Tetragonal MgAgCu2 from first principles

The starting structure is a calculated one from the Alexandria database (agm003167205).

Method
We optimised the atoms and lattice with plane-wave r2SCAN in our DFT code, keeping the symmetry. We then ran the hybrid HSE06 (our DFT code) on the result. For comparison we relaxed it with PBEsol (our DFT code) and the machine-learned potential PET-MAD-S 1.6.

Computing times, on virtual CPUs of a shared AMD EPYC server
Method | k-points | One run
r2SCAN (our DFT code) | 13×13×13 | 49 s on 1 CPU
r2SCAN (GPAW) | 13×13×13 | not given
PBEsol (our DFT code) | 13×13×13 | 32 s on 1 CPU
SCAN+rVV10 (VASP) | 13×13×13 | not given
r2SCAN+SOC (our DFT code) | 13×13×13 | 86 s on 1 CPU
HSE06 (our DFT code) | 12×12×12 | 36 s on 12 CPUs
PET-MAD-S 1.6 | n/a | under 1 s on 1 CPU
One run is the wall time to compute the 4-atom cell from scratch, at fixed geometry with those k-points, plus any analysis of its bands, orbitals and charges, which differs between methods.

HSE06 tends to make a metal's bands too wide and its moments too large, so a GGA is often nearer to measurement. The density of states is a broadened average over interpolated bands, and can be 20% or more from the value at the Fermi level itself.

Properties
Property | r2SCAN | HSE06 | PBEsol | PET-MAD-S 1.6
Formation energy (eV/atom) | −0.013 | n/a | −0.043 | −0.030
Volume per atom (Å³) | 14.46 | n/a | 14.22 | 14.46
Bulk modulus (GPa) | n/a | n/a | 107 | 92
Density of states at E_F (states/eV per atom) | 0.29 | 0.24 | 0.30 | n/a
Shear modulus (GPa) | n/a | n/a | 41 | 44
Debye temperature from elasticity (K) | n/a | n/a | 323 | 332

It has no band gap in r2SCAN. It has none in HSE06 either. The force field EAM disagrees on the volume per atom, giving 15.97 Å³.

Stability
At 0 K, PBEsol finds no imaginary vibration at the zone centre, though PET-MAD-S 1.6 finds it unstable, with imaginary vibration in a supercell of 32 atoms (down to 35i cm⁻¹).

Structure
The crystal is tetragonal (I4/mmm). Its primitive cell in JSON:
{"lattice_angstrom": [[-1.9336, 1.9336, 3.8667], [1.9336, -1.9336, 3.8667], [1.9336, 1.9336, -3.8667]], "species": ["Mg", "Cu", "Cu", "Ag"], "fractional": [[0.0, 0.0, 0.0], [0.75, 0.25, 0.5], [0.25, 0.75, 0.5], [0.5, 0.5, 0.0]]}